Computed properties of HfTaSiGe (Pm)

HfTaSiGe was derived from HfTiSiGe (Pm; itself made from TiSi by substitution) by replacing Ti by Ta.

Structure relaxed by PBEsol in a DFT program. Relaxed separately: the machine-learned potential MACE-MPA-0.

Computing times, on virtual CPUs of a shared Intel Xeon (Granite Rapids) server
Method | k-points | One run
PBEsol | 8×11×6 | 2.6 min on 6 CPUs
r2SCAN | 8×11×6 | 4.4 min on 2 CPUs
MACE-MPA-0 | n/a | under 1 s on 1 CPU
One run is the wall time to compute the 8-atom cell from scratch, at fixed geometry with those k-points, plus any analysis of its bands, orbitals and charges, which differs between methods.

The density of states is a broadened average over interpolated bands, and can be 20% or more from the value at the Fermi level itself.

The crystal is monoclinic (Pm). Its primitive cell in JSON:
{"lattice_angstrom": [[-5.0563, 0.0, -0.8699], [-0.0001, -3.778, 0.0], [1.3839, 0.0, 7.076]], "species": ["Si", "Si", "Ta", "Ta", "Ge", "Ge", "Hf", "Hf"], "fractional": [[0.4643, 0.0, 0.7919], [0.139, 0.5, 0.2089], [0.5805, 0.5, 0.5793], [0.5956, 0.5, 0.0652], [0.4726, 0.0, 0.2922], [0.1286, 0.5, 0.7076], [0.0173, 0.0, 0.4237], [0.0081, 0.0, 0.9312]]}

At 0 K, MACE-MPA-0 finds no imaginary vibration in a supercell of 32 atoms.

Property | Method and value
Formation energy (eV/atom) | PBEsol gives −0.522, MACE-MPA-0 gives −0.478
Volume per atom (Å³) | PBEsol gives 16.33, MACE-MPA-0 gives 16.65
Bulk modulus (GPa) | MACE-MPA-0 gives 150
Density of states at E_F (states/eV per atom) | PBEsol gives 0.50

It has no band gap in PBEsol, and the states at the Fermi level are mainly Ta d and Hf d.